Crystal record: Zr2V2WMo (C2/m)

The starting structure is that of ZrVW (Imma), with 1/2 of the W replaced by Mo in one ordered arrangement.

The geometry is from PBE (420 eV cutoff) under symmetry constraints. Values from the machine-learned potential SevenNet-0 follow a separate relaxation.

Computing times, on virtual CPUs of a shared Intel Xeon (Granite Rapids) server
Method | k-points | One run
PBE | 9×9×9 | 2.9 min on 1 CPU
r2SCAN | 9×9×9 | 2.6 min on 1 CPU
SevenNet-0 | n/a | under 1 s on 1 CPU
One run is the wall time to compute the 6-atom cell from scratch, at fixed geometry with those k-points, plus any analysis of its bands, orbitals and charges, which differs between methods.

The density of states is a broadened average over interpolated bands, and can be 20% or more from the value at the Fermi level itself.

Property | Method and value
Formation energy (eV/atom) | PBE gives −0.102, SevenNet-0 gives −0.143
Volume per atom (Å³) | PBE gives 17.53, SevenNet-0 gives 17.65
Bulk modulus (GPa) | PBE gives 173, SevenNet-0 gives 169
Density of states at E_F (states/eV per atom) | PBE gives 1.15
Shear modulus (GPa) | PBE gives 49, SevenNet-0 gives 20
Highest phonon at Γ (cm⁻¹) | PBE gives 312, SevenNet-0 gives 190

It has no band gap in PBE, and the states at the Fermi level are mainly V d and Zr d.

At 0 K, PBE finds no imaginary vibration at the zone centre.

The crystal is monoclinic (C2/m). Its primitive cell in POSCAR format:
Zr2V2WMo
1.0
4.5441 -2.6692 0.0134
4.5441 2.6692 0.0134
-3.0207 0 4.3276
V Zr Mo W
2 2 1 1
Direct
0.5 0 0.5
0 0.5 0.5
0.1248 0.1248 0.8748
0.8752 0.8752 0.1252
0.5 0.5 0.5
0.5 0.5 0